Relaxed structures: InGaAlSb3

One point defect at a time was put into InGaAlSb3: Al vacancy; Sb vacancy (next to 3 Al and 1 Ga); Sb vacancy (next to 1 Al and 3 In). The perfect cell has 24 atoms. Its lattice was held, and the atoms relaxed.

A neutral Al vacancy in InGaAlSb3 (P3m1), 24-atom cell, relaxed in PBEsol (VASP):
{"group": "P3m1", "cell": {"a": 8.868, "c": 10.866}, "sites": [["Al", "3d", 0.0037, 0.5018, 0.0139], ["Ga", "1b", "1/3", "2/3", 0.6689], ["Ga", "3d", 0.3277, 0.1638, 0.6796], ["In", "1c", "2/3", "1/3", 0.3334], ["In", "3d", 0.1295, 0.259, 0.3254], ["Sb", "1a", 0, 0, 0.0662], ["Sb", "1b", "1/3", "2/3", 0.9216], ["Sb", "1c", "2/3", "1/3", 0.6064], ["Sb", "3d", 0.0168, 0.5084, 0.2611], ["Sb", "3d", 0.1646, 0.3293, 0.5936], ["Sb", "3d", 0.3361, 0.1681, 0.9296]]}

A neutral Sb vacancy (next to 3 Al and 1 Ga) in InGaAlSb3 (P3m1), 24-atom cell, relaxed in PBEsol (VASP):
23
Lattice="8.8681 0 0 -4.434 7.68 0 0 0 10.8657" pbc="T T T"
Al 6.595 3.865 0.04
Al 0.491 7.389 0.113
Sb 0.077 0.041 2.336
Sb 2.211 3.733 2.331
Sb -0.004 7.672 2.673
Sb 6.641 3.838 2.77
In 2.322 6.326 3.494
In 0.072 2.509 3.687
In 4.333 2.583 3.768
In -2.296 6.463 3.772
Sb 2.219 6.394 6.401
Sb 4.139 2.5 6.631
Sb -0.068 2.598 6.553
Sb -2.316 6.686 6.634
Ga 6.498 1.332 7.174
Ga -0.127 5.225 7.175
Ga 4.472 5.097 7.257
Ga 1.829 1.512 8.303
Sb 6.712 1.333 9.882
Sb -0.021 5.028 9.883
Sb 4.409 5.128 9.927
Al 0.234 0.122 10.432
Al 2.225 3.564 10.424

A neutral Sb vacancy (next to 1 Al and 3 In) in InGaAlSb3 (P3m1), 24-atom cell, spin-polarized, relaxed in PBEsol (VASP):
{"group": "P3m1", "cell": {"a": 8.868, "c": 10.866}, "sites": [["Al", "1a", 0, 0, 0.9731], ["Al", "3d", 0.007, 0.5035, 0.0054], ["Ga", "1b", "1/3", "2/3", 0.6583], ["Ga", "3d", 0.333, 0.1665, 0.6738], ["In", "1c", "2/3", "1/3", 0.3225], ["In", "3d", 0.1329, 0.2658, 0.3247], ["Sb", "1b", "1/3", "2/3", 0.9103], ["Sb", "1c", "2/3", "1/3", 0.5921], ["Sb", "3d", 0.016, 0.508, 0.2515], ["Sb", "3d", 0.1636, 0.3272, 0.5896], ["Sb", "3d", 0.3401, 0.1701, 0.9233]]}
